Cs2NaBr3 (P-3m1)

Cs2NaBr3 was built from K2NaCl3 (P-3m1) by replacing K by Cs, then replacing Cl by Br.

Structure relaxed by PBEsol in the program VASP. Also run on that structure: the hybrid HSE06@PBE (GPAW). Relaxed separately: the machine-learned potential PET-MAD-S 1.6.

The formation energy's elemental references include the Br2 molecule.

data_Cs2NaBr3
_symmetry_space_group_name_H-M 'P-3m1'
_symmetry_Int_Tables_number 164
_cell_length_a 4.733
_cell_length_b 4.733
_cell_length_c 12.025
_cell_angle_alpha 90
_cell_angle_beta 90
_cell_angle_gamma 120
loop_
_atom_site_label
_atom_site_fract_x
_atom_site_fract_y
_atom_site_fract_z
Na1 0 0 0
Br1 0.3333 0.6667 0.1255
Br2 0 0 0.5
Cs1 0.6667 0.3333 0.3129

Cs has 6 Br at 3.54 Å; Na has 6 Br at 3.12 Å.

At 0 K, PBEsol finds no imaginary vibration at the zone centre.

Property | Method and value
Band gap (eV) | PBEsol gives 3.98, HSE06@PBE gives 5.21
Formation energy (eV/atom) | PBEsol gives −1.787, PET-MAD-S 1.6 gives −2.007
Volume per atom (Å³) | PBEsol gives 38.89, PET-MAD-S 1.6 gives 39.69
Mean static permittivity | PBEsol gives 6.9
Bulk modulus (GPa) | PBEsol gives 14, PET-MAD-S 1.6 gives 15
Harmonic-mean electron mass (m_e) | PBEsol gives 0.348
Mean electronic permittivity | PBEsol gives 2.80
Shear modulus (GPa) | PBEsol gives 6, PET-MAD-S 1.6 gives 6

In PBEsol the gap is direct; the valence edge is mainly Br p; the conduction edge is mainly Br s, Cs s and Na s.

Computing times, on virtual CPUs of a shared server
Method | k-points | One run
PBEsol (VASP) | 7×7×2 | not given
HSE06@PBE (GPAW) | 4×4×1 | 36 s on 2 CPUs
PET-MAD-S 1.6 | n/a | under 1 s on 1 CPU
One run is the wall time to compute the 6-atom cell from scratch, at fixed geometry with those k-points, plus any analysis of its bands, orbitals and charges, which differs between methods.